Relaxed structures: ScAlN2

In ScAlN2, one Al atom in 6 (site 2 of 2) was replaced by Si, Ge or Pb. All runs used one cell of 24 atoms, in which the atoms and the lattice relaxed.

ScAlN2 (C2/m), relaxed in PBE (Quantum ESPRESSO):
{"group": "C2/m", "cell": {"a": 15.845, "b": 3.05, "c": 5.316, "beta": 109.07}, "sites": [["Al", "2a", 0, 0, 0], ["Al", "4i", 0.1684, 0, 0.8362], ["N", "4i", 0.082, 0.5, 0.9187], ["N", "4i", 0.0845, 0, 0.4146], ["N", "4i", 0.2457, 0.5, 0.7687], ["Sc", "2d", 0, 0.5, 0.5], ["Sc", "4i", 0.167, 0.5, 0.3255]]}

Si substituting for Al (site 2 of 2) in ScAlN2 (C2/m), 1 in 6, relaxed in PBE (Quantum ESPRESSO):
24
Lattice="0.0037 6.076 0.0074 1.8062 -3.043 -5.039 -6.1888 -1.5287 -4.9875" pbc="T T T"
N -3.379 -3.257 -8.611
N -3.376 0.174 -8.612
Si -2.392 1.497 -7.665
Sc -5.258 -3.051 -7.517
Al -2.604 -1.531 -7.536
Sc -5.251 -0.007 -7.51
N -1.8 -3.113 -6.455
N -1.787 0.066 -6.466
N -4.389 -1.527 -6.229
N -4.649 1.504 -6.026
Sc -0.871 -1.522 -5.029
Sc -3.564 0.019 -4.995
Sc -0.859 1.517 -5.019
Sc -3.568 2.993 -5.005
Al -6.154 4.539 -4.958
N 0.173 -0.009 -3.9
N -0.01 3.045 -3.774
N -2.606 1.494 -3.6
N -2.602 4.553 -3.57
Al -1.781 2.996 -2.557
Al -1.819 0.012 -2.415
N -0.923 1.484 -1.269
N -0.881 4.639 -1.237
Al -0.192 3.051 -0.222

Ge substituting for Al (site 2 of 2) in ScAlN2 (C2/m), 1 in 6, relaxed in PBE (Quantum ESPRESSO):
24
Lattice="-0.0009 6.1173 -0.0001 1.7973 -3.0588 -5.0457 -6.1846 -1.5284 -5.0086" pbc="T T T"
N -3.533 -3.02 -8.853
N -3.532 -0.038 -8.851
Al -2.602 -1.529 -7.566
Sc -5.281 -3.056 -7.531
Sc -5.275 0.001 -7.532
Ge -2.568 1.529 -7.522
N -1.765 -3.052 -6.432
N -1.762 -0.006 -6.432
N -4.395 -1.527 -6.249
N -4.421 1.53 -6.224
Sc -0.842 -1.53 -5.051
Sc -3.548 0.005 -4.987
Sc -0.846 1.531 -5.038
Sc -3.546 3.054 -4.989
N -0.006 -0.004 -3.791
N 0.012 3.063 -3.798
N -2.621 1.53 -3.617
N -2.611 4.586 -3.612
Al -1.765 0.016 -2.514
Al -1.768 3.042 -2.511
N -0.88 1.529 -1.238
N -0.873 4.59 -1.229
Al -0.001 -0.004 -0.021
Al -0.024 3.064 -0.02

Pb substituting for Al (site 2 of 2) in ScAlN2 (C2/m), 1 in 6, relaxed in PBE (Quantum ESPRESSO):
24
Lattice="-0.011 6.243 -0.0011 1.7713 -3.1239 -5.1183 -6.3989 -1.5487 -5.197" pbc="T T T"
N -3.939 0.076 -9.379
N -3.938 -3.156 -9.343
Pb -2.87 1.547 -7.768
Sc -5.506 -3.071 -7.747
Al -2.509 -1.565 -7.444
N -4.297 -1.538 -6.656
N -1.767 -3.063 -6.434
N -1.714 -0.072 -6.45
N -4.77 1.584 -6.331
Sc -0.896 -1.548 -5.084
Sc -3.781 0.01 -5.129
Al 1.747 0.007 -5.104
Sc -0.962 1.548 -5.132
Sc -3.758 3.134 -5.139
Al 1.548 3.126 -5.095
N -0.044 0.013 -3.841
N -0.096 3.107 -3.805
N -2.641 4.695 -3.812
N -2.841 1.568 -3.731
Sc 0.868 1.535 -2.569
Al -1.81 3.151 -2.577
Al -1.815 -0.01 -2.533
N -0.931 1.462 -1.33
N -0.983 4.729 -1.341
